Relaxed structures: CsTe2O6

One point defect at a time was put into CsTe2O6: O vacancy; Te vacancy; Cs vacancy. The perfect cell has 36 atoms. Its lattice was held, and the atoms relaxed.

CsTe2O6 (Fd-3m), relaxed in r2SCAN:
{"group": "Fd-3m", "origin": 2, "cell": {"a": 10.445}, "sites": [["Cs", "8b", 0.125, 0.125, 0.625], ["O", "48f", 0.0668, 0.375, 0.375], ["Te", "16c", 0, 0, 0]]}

CsTe2O6 (Fd-3m), relaxed in PBEsol:
{"group": "Fd-3m", "origin": 2, "cell": {"a": 10.459}, "sites": [["Cs", "8b", 0.125, 0.125, 0.625], ["O", "48f", 0.0687, 0.375, 0.375], ["Te", "16c", 0, 0, 0]]}

A neutral O vacancy in CsTe2O6 (Fd-3m), 36-atom cell, relaxed in r2SCAN:
35
Lattice="-5.2227 0 5.2227 -5.2227 0 -5.2227 0 -10.4454 0" pbc="T T T"
Te -3.92 -9.106 -3.882
Te -6.538 -1.294 -3.901
O -5.259 -0.076 -3.179
O -5.881 -2.611 -2.611
Cs -2.653 -2.611 -2.611
O -5.259 -5.146 -2.043
Te -1.303 -9.126 -1.294
Te -3.92 -6.562 -1.341
Te -6.538 -3.928 -1.322
Te -9.161 -1.295 -1.281
O -7.84 -2.649 -0.606
O -2.517 -7.862 -0.526
O -3.201 -5.263 -0.107
O -1.979 -10.419 0.021
O -7.202 -5.249 -0.021
O -5.264 -3.201 -0.04
O -0.042 -2.022 0.04
O -8.424 -10.405 0.107
O -5.194 -7.239 0.111
Cs -5.228 -0.043 0.075
O -7.74 -7.807 0.526
O -2.617 -2.574 0.606
Te -6.526 -6.542 1.294
Te -3.938 -3.928 1.281
O -5.218 -5.275 1.998
O -7.742 -5.768 2.543
O -5.849 -7.834 2.611
Cs -2.734 -7.834 2.611
O -2.631 -4.623 2.628
O -4.606 -2.611 2.611
O -2.631 -0.599 2.595
O -7.742 -9.9 2.68
O -5.218 -10.393 3.225
O -5.194 -8.429 5.112
Cs -5.228 -5.18 5.148

A neutral O vacancy in CsTe2O6 (Fd-3m), 36-atom cell, relaxed in PBEsol:
35
Lattice="-5.2294 0 5.2294 -5.2294 0 -5.2294 0 -10.4588 0" pbc="T T T"
O -5.267 -2.04 -5.188
Te -3.916 -9.121 -3.883
Te -6.545 -1.292 -3.902
O -5.268 -0.059 -3.16
O -5.862 -2.615 -2.615
Cs -2.655 -2.615 -2.615
O -5.268 -5.17 -2.069
Te -1.304 -9.135 -1.288
Te -3.916 -6.567 -1.346
Te -6.545 -3.938 -1.328
Te -9.17 -1.299 -1.28
O -7.852 -2.654 -0.59
O -2.526 -7.868 -0.508
O -3.182 -5.259 -0.11
O -2.007 -10.432 0.026
O -7.236 -5.256 -0.026
O -5.267 -3.19 -0.042
O -8.411 -10.429 0.11
O -5.2 -7.269 0.094
Cs -5.238 -0.055 0.09
O -7.755 -7.82 0.508
O -2.623 -2.575 0.59
Te -6.533 -6.553 1.288
Te -3.94 -3.93 1.28
O -5.218 -5.285 2.011
O -7.755 -5.76 2.542
O -5.837 -7.844 2.615
Cs -2.777 -7.844 2.615
O -2.638 -4.648 2.627
O -4.632 -2.615 2.615
O -2.638 -0.582 2.602
O -7.755 -9.928 2.688
O -5.218 -10.403 3.218
O -5.2 -8.419 5.135
Cs -5.238 -5.174 5.14

A neutral Te vacancy in CsTe2O6 (Fd-3m), 36-atom cell, relaxed in r2SCAN:
{"group": "P-1", "cell": {"a": 7.386, "b": 7.386, "c": 10.445, "alpha": 90.0, "beta": 90.0, "gamma": 90.0}, "sites": [["Cs", "2i", 0, 0.7261, 0.1607], ["Cs", "2i", 0.4997, 0.274, 0.6051], ["O", "2i", 0, 0.232, 0.1707], ["O", "2i", 0.0001, 0.2377, 0.549], ["O", "2i", 0.1938, 0.9599, 0.6367], ["O", "2i", 0.1939, 0.0401, 0.3634], ["O", "2i", 0.2071, 0.5742, 0.6415], ["O", "2i", 0.2072, 0.4259, 0.3584], ["O", "2i", 0.3036, 0.9474, 0.882], ["O", "2i", 0.3036, 0.0525, 0.1181], ["O", "2i", 0.3103, 0.4353, 0.118], ["O", "2i", 0.3104, 0.5647, 0.882], ["O", "2i", 0.5, 0.2476, 0.9289], ["O", "2i", 0.5, 0.7814, 0.6957], ["Te", "1b", 0, 0, 0.5], ["Te", "1d", 0.5, 0, 0], ["Te", "1e", 0.5, 0.5, 0], ["Te", "2i", 0.2473, 0.7611, 0.752], ["Te", "2i", 0.2474, 0.2389, 0.2479]]}

A neutral Te vacancy in CsTe2O6 (Fd-3m), 36-atom cell, relaxed in PBEsol:
{"group": "P-1", "cell": {"a": 7.395, "b": 7.395, "c": 10.459, "alpha": 90.0, "beta": 90.0, "gamma": 90.0}, "sites": [["Cs", "2i", 0.0001, 0.2754, 0.8344], ["Cs", "2i", 0.4999, 0.7232, 0.3944], ["O", "2i", 0, 0.7678, 0.8308], ["O", "2i", 0.0001, 0.2396, 0.5476], ["O", "2i", 0.195, 0.036, 0.3629], ["O", "2i", 0.195, 0.9639, 0.637], ["O", "2i", 0.2061, 0.426, 0.3602], ["O", "2i", 0.2061, 0.5738, 0.6399], ["O", "2i", 0.3016, 0.0506, 0.1183], ["O", "2i", 0.3016, 0.9494, 0.8817], ["O", "2i", 0.3087, 0.4382, 0.1196], ["O", "2i", 0.3087, 0.5617, 0.8803], ["O", "2i", 0.5, 0.2189, 0.3079], ["O", "2i", 0.5, 0.7522, 0.0725], ["Te", "1b", 0, 0, 0.5], ["Te", "1d", 0.5, 0, 0], ["Te", "1e", 0.5, 0.5, 0], ["Te", "2i", 0.2469, 0.2388, 0.2486], ["Te", "2i", 0.247, 0.7611, 0.7514]]}

A neutral Cs vacancy in CsTe2O6 (Fd-3m), 36-atom cell, relaxed in r2SCAN:
{"group": "P-4m2", "cell": {"a": 7.386, "c": 10.445}, "sites": [["Cs", "1d", 0, 0, 0.5], ["Cs", "2g", 0, 0.5, 0.7623], ["O", "2e", 0, 0, 0.1921], ["O", "2f", 0.5, 0.5, 0.3094], ["O", "2g", 0, 0.5, 0.0606], ["O", "2g", 0, 0.5, 0.4427], ["O", "4h", 0.1907, 0.1907, 0], ["O", "4i", 0.3084, 0.3084, 0.5], ["O", "8l", 0.1891, 0.3063, 0.2526], ["Te", "4j", 0, 0.2504, 0.1246], ["Te", "4k", 0.2504, 0.5, 0.3743]]}

A neutral Cs vacancy in CsTe2O6 (Fd-3m), 36-atom cell, relaxed in PBEsol:
{"group": "P-4m2", "cell": {"a": 7.395, "c": 10.459}, "sites": [["Cs", "1d", 0, 0, 0.5], ["Cs", "2g", 0, 0.5, 0.7639], ["O", "2e", 0, 0, 0.1943], ["O", "2f", 0.5, 0.5, 0.3077], ["O", "2g", 0, 0.5, 0.0586], ["O", "2g", 0, 0.5, 0.4446], ["O", "4h", 0.1925, 0.1925, 0], ["O", "4i", 0.3064, 0.3064, 0.5], ["O", "8l", 0.191, 0.3041, 0.2527], ["Te", "4j", 0, 0.2502, 0.1246], ["Te", "4k", 0.2503, 0.5, 0.3744]]}
